Relaxed structures: Ge9SnSi2

A uniaxial stress strained Ge9SnSi2 along [010]. Positive strain is tensile. Indices refer to the conventional cell of the ordered crystal (Cm). The atoms and the rest of the lattice relaxed, so that the only stress is the imposed one.

Ge9SnSi2 (Cm), relaxed in optB88-vdW (CP2K):
{"group": "Cm", "cell": {"a": 15.247, "b": 4.089, "c": 9.806, "beta": 106.13}, "sites": [["Ge", "2a", 0.0337, 0.5, 0.1384], ["Ge", "2a", 0.0765, 0, 0.5686], ["Ge", "2a", 0.1331, 0, 0.2038], ["Ge", "2a", 0.2482, 0.5, 0.9322], ["Ge", "2a", 0.2586, 0, 0.0816], ["Ge", "2a", 0.2989, 0.5, 0.5302], ["Ge", "2a", 0.3657, 0.5, 0.7991], ["Ge", "2a", 0.4091, 0, 0.2644], ["Ge", "2a", 0.4604, 0, 0.8742], ["Si", "2a", 0.2039, 0, 0.4598], ["Si", "2a", 0.4228, 0.5, 0.4083], ["Sn", "2a", 0.089, 0.5, 0.7394]]}

Ge9SnSi2 (Cm), +1.5% uniaxial strain along [010], relaxed in r2SCAN (VASP):
{"group": "Cm", "cell": {"a": 14.947, "b": 4.077, "c": 9.603, "beta": 106.16}, "sites": [["Ge", "2a", 0.0341, 0.5, 0.138], ["Ge", "2a", 0.0767, 0, 0.5697], ["Ge", "2a", 0.1325, 0, 0.2024], ["Ge", "2a", 0.2487, 0.5, 0.9336], ["Ge", "2a", 0.2585, 0, 0.0807], ["Ge", "2a", 0.2987, 0.5, 0.5306], ["Ge", "2a", 0.3661, 0.5, 0.7996], ["Ge", "2a", 0.4095, 0, 0.2645], ["Ge", "2a", 0.4595, 0, 0.8739], ["Si", "2a", 0.2043, 0, 0.4603], ["Si", "2a", 0.4226, 0.5, 0.4075], ["Sn", "2a", 0.0888, 0.5, 0.7392]]}

Ge9SnSi2 (Cm), +1.5% uniaxial strain along [010], relaxed in PBEsol (GPAW):
{"group": "Cm", "cell": {"a": 14.947, "b": 4.085, "c": 9.6, "beta": 106.13}, "sites": [["Ge", "2a", 0.0342, 0.5, 0.1386], ["Ge", "2a", 0.077, 0, 0.57], ["Ge", "2a", 0.1323, 0, 0.2024], ["Ge", "2a", 0.2483, 0.5, 0.9331], ["Ge", "2a", 0.2583, 0, 0.0803], ["Ge", "2a", 0.2988, 0.5, 0.5307], ["Ge", "2a", 0.3662, 0.5, 0.7994], ["Ge", "2a", 0.4092, 0, 0.2646], ["Ge", "2a", 0.4596, 0, 0.8741], ["Si", "2a", 0.2049, 0, 0.4605], ["Si", "2a", 0.4226, 0.5, 0.4076], ["Sn", "2a", 0.0886, 0.5, 0.7389]]}

Ge9SnSi2 (Cm), +1.5% uniaxial strain along [010], relaxed in optB88-vdW (CP2K):
{"group": "Cm", "cell": {"a": 15.218, "b": 4.15, "c": 9.784, "beta": 106.24}, "sites": [["Ge", "2a", 0.034, 0.5, 0.1386], ["Ge", "2a", 0.0767, 0, 0.5696], ["Ge", "2a", 0.1327, 0, 0.2033], ["Ge", "2a", 0.2485, 0.5, 0.9332], ["Ge", "2a", 0.2585, 0, 0.081], ["Ge", "2a", 0.2986, 0.5, 0.5299], ["Ge", "2a", 0.3661, 0.5, 0.7995], ["Ge", "2a", 0.4093, 0, 0.2652], ["Ge", "2a", 0.46, 0, 0.8736], ["Si", "2a", 0.2041, 0, 0.46], ["Si", "2a", 0.4226, 0.5, 0.4076], ["Sn", "2a", 0.089, 0.5, 0.7385]]}

Ge9SnSi2 (Cm), +3% uniaxial strain along [010], relaxed in r2SCAN (VASP):
{"group": "Cm", "cell": {"a": 14.917, "b": 4.137, "c": 9.577, "beta": 106.27}, "sites": [["Ge", "2a", 0.0345, 0.5, 0.1383], ["Ge", "2a", 0.0768, 0, 0.5707], ["Ge", "2a", 0.1321, 0, 0.202], ["Ge", "2a", 0.2488, 0.5, 0.9345], ["Ge", "2a", 0.2584, 0, 0.08], ["Ge", "2a", 0.2983, 0.5, 0.5303], ["Ge", "2a", 0.3665, 0.5, 0.8002], ["Ge", "2a", 0.4097, 0, 0.2652], ["Ge", "2a", 0.4591, 0, 0.8733], ["Si", "2a", 0.2046, 0, 0.4607], ["Si", "2a", 0.4224, 0.5, 0.4068], ["Sn", "2a", 0.0887, 0.5, 0.7381]]}

Ge9SnSi2 (Cm), +3% uniaxial strain along [010], relaxed in PBEsol (GPAW):
{"group": "Cm", "cell": {"a": 14.912, "b": 4.145, "c": 9.571, "beta": 106.26}, "sites": [["Ge", "2a", 0.0346, 0.5, 0.1388], ["Ge", "2a", 0.0772, 0, 0.5711], ["Ge", "2a", 0.1318, 0, 0.2018], ["Ge", "2a", 0.2485, 0.5, 0.9342], ["Ge", "2a", 0.2582, 0, 0.0796], ["Ge", "2a", 0.2983, 0.5, 0.5301], ["Ge", "2a", 0.3667, 0.5, 0.7998], ["Ge", "2a", 0.4095, 0, 0.2656], ["Ge", "2a", 0.4591, 0, 0.8734], ["Si", "2a", 0.2053, 0, 0.4608], ["Si", "2a", 0.4225, 0.5, 0.4069], ["Sn", "2a", 0.0885, 0.5, 0.7379]]}

Ge9SnSi2 (Cm), +3% uniaxial strain along [010], relaxed in optB88-vdW (CP2K):
{"group": "Cm", "cell": {"a": 15.19, "b": 4.212, "c": 9.761, "beta": 106.35}, "sites": [["Ge", "2a", 0.0343, 0.5, 0.1388], ["Ge", "2a", 0.0769, 0, 0.5706], ["Ge", "2a", 0.1322, 0, 0.2027], ["Ge", "2a", 0.2487, 0.5, 0.9341], ["Ge", "2a", 0.2584, 0, 0.0805], ["Ge", "2a", 0.2982, 0.5, 0.5294], ["Ge", "2a", 0.3664, 0.5, 0.7999], ["Ge", "2a", 0.4095, 0, 0.266], ["Ge", "2a", 0.4595, 0, 0.8729], ["Si", "2a", 0.2044, 0, 0.4602], ["Si", "2a", 0.4226, 0.5, 0.4072], ["Sn", "2a", 0.0889, 0.5, 0.7377]]}

Ge9SnSi2 (Cm), +4.5% uniaxial strain along [010], relaxed in r2SCAN (VASP):
{"group": "Cm", "cell": {"a": 14.888, "b": 4.197, "c": 9.551, "beta": 106.39}, "sites": [["Ge", "2a", 0.0349, 0.5, 0.1385], ["Ge", "2a", 0.077, 0, 0.5716], ["Ge", "2a", 0.1317, 0, 0.2015], ["Ge", "2a", 0.249, 0.5, 0.9354], ["Ge", "2a", 0.2583, 0, 0.0794], ["Ge", "2a", 0.2979, 0.5, 0.5299], ["Ge", "2a", 0.3669, 0.5, 0.8006], ["Ge", "2a", 0.4099, 0, 0.266], ["Ge", "2a", 0.4586, 0, 0.8727], ["Si", "2a", 0.2049, 0, 0.461], ["Si", "2a", 0.4223, 0.5, 0.4063], ["Sn", "2a", 0.0885, 0.5, 0.7372]]}

Ge9SnSi2 (Cm), +4.5% uniaxial strain along [010], relaxed in PBEsol (GPAW):
{"group": "Cm", "cell": {"a": 14.869, "b": 4.205, "c": 9.534, "beta": 106.34}, "sites": [["Ge", "2a", 0.0351, 0.5, 0.1392], ["Ge", "2a", 0.0774, 0, 0.572], ["Ge", "2a", 0.1312, 0, 0.2013], ["Ge", "2a", 0.2487, 0.5, 0.9353], ["Ge", "2a", 0.2582, 0, 0.0789], ["Ge", "2a", 0.2977, 0.5, 0.5295], ["Ge", "2a", 0.3671, 0.5, 0.8002], ["Ge", "2a", 0.4097, 0, 0.2668], ["Ge", "2a", 0.4583, 0, 0.8727], ["Si", "2a", 0.2059, 0, 0.4611], ["Si", "2a", 0.4224, 0.5, 0.4061], ["Sn", "2a", 0.0883, 0.5, 0.7368]]}

Ge9SnSi2 (Cm), +4.5% uniaxial strain along [010], relaxed in optB88-vdW (CP2K):
{"group": "Cm", "cell": {"a": 15.16, "b": 4.273, "c": 9.735, "beta": 106.41}, "sites": [["Ge", "2a", 0.0347, 0.5, 0.139], ["Ge", "2a", 0.0771, 0, 0.5715], ["Ge", "2a", 0.1317, 0, 0.2024], ["Ge", "2a", 0.2488, 0.5, 0.9351], ["Ge", "2a", 0.2583, 0, 0.0799], ["Ge", "2a", 0.2978, 0.5, 0.529], ["Ge", "2a", 0.3668, 0.5, 0.8001], ["Ge", "2a", 0.4097, 0, 0.2668], ["Ge", "2a", 0.459, 0, 0.8724], ["Si", "2a", 0.2047, 0, 0.4604], ["Si", "2a", 0.4226, 0.5, 0.4066], ["Sn", "2a", 0.0888, 0.5, 0.7368]]}

Ge9SnSi2 (Cm), +4.5% uniaxial strain along [010], other dimensions held, relaxed in r2SCAN (VASP):
{"group": "Cm", "cell": {"a": 14.976, "b": 4.197, "c": 9.628, "beta": 106.04}, "sites": [["Ge", "2a", 0.0349, 0.5, 0.1381], ["Ge", "2a", 0.0766, 0, 0.5714], ["Ge", "2a", 0.132, 0, 0.2021], ["Ge", "2a", 0.2487, 0.5, 0.9348], ["Ge", "2a", 0.2586, 0, 0.0799], ["Ge", "2a", 0.2979, 0.5, 0.5301], ["Ge", "2a", 0.3668, 0.5, 0.8003], ["Ge", "2a", 0.4098, 0, 0.2654], ["Ge", "2a", 0.4589, 0, 0.8731], ["Si", "2a", 0.2045, 0, 0.4607], ["Si", "2a", 0.4225, 0.5, 0.4065], ["Sn", "2a", 0.0889, 0.5, 0.7376]]}

Ge9SnSi2 (Cm), +4.5% uniaxial strain along [010], other dimensions held, relaxed in PBEsol (GPAW):
{"group": "Cm", "cell": {"a": 14.98, "b": 4.205, "c": 9.629, "beta": 106.01}, "sites": [["Ge", "2a", 0.0349, 0.5, 0.1383], ["Ge", "2a", 0.0769, 0, 0.5718], ["Ge", "2a", 0.1316, 0, 0.2019], ["Ge", "2a", 0.2485, 0.5, 0.9347], ["Ge", "2a", 0.2585, 0, 0.0795], ["Ge", "2a", 0.2978, 0.5, 0.5302], ["Ge", "2a", 0.367, 0.5, 0.7998], ["Ge", "2a", 0.4096, 0, 0.266], ["Ge", "2a", 0.4588, 0, 0.873], ["Si", "2a", 0.2052, 0, 0.4606], ["Si", "2a", 0.4225, 0.5, 0.4066], ["Sn", "2a", 0.0889, 0.5, 0.7375]]}

Ge9SnSi2 (Cm), +4.5% uniaxial strain along [010], other dimensions held, relaxed in optB88-vdW (CP2K):
{"group": "Cm", "cell": {"a": 15.247, "b": 4.273, "c": 9.806, "beta": 106.13}, "sites": [["Ge", "2a", 0.0347, 0.5, 0.1386], ["Ge", "2a", 0.0767, 0, 0.5711], ["Ge", "2a", 0.132, 0, 0.2029], ["Ge", "2a", 0.2486, 0.5, 0.9347], ["Ge", "2a", 0.2586, 0, 0.0803], ["Ge", "2a", 0.2978, 0.5, 0.5293], ["Ge", "2a", 0.3667, 0.5, 0.7999], ["Ge", "2a", 0.4096, 0, 0.2663], ["Ge", "2a", 0.4592, 0, 0.8727], ["Si", "2a", 0.2044, 0, 0.4602], ["Si", "2a", 0.4226, 0.5, 0.4068], ["Sn", "2a", 0.0891, 0.5, 0.7371]]}
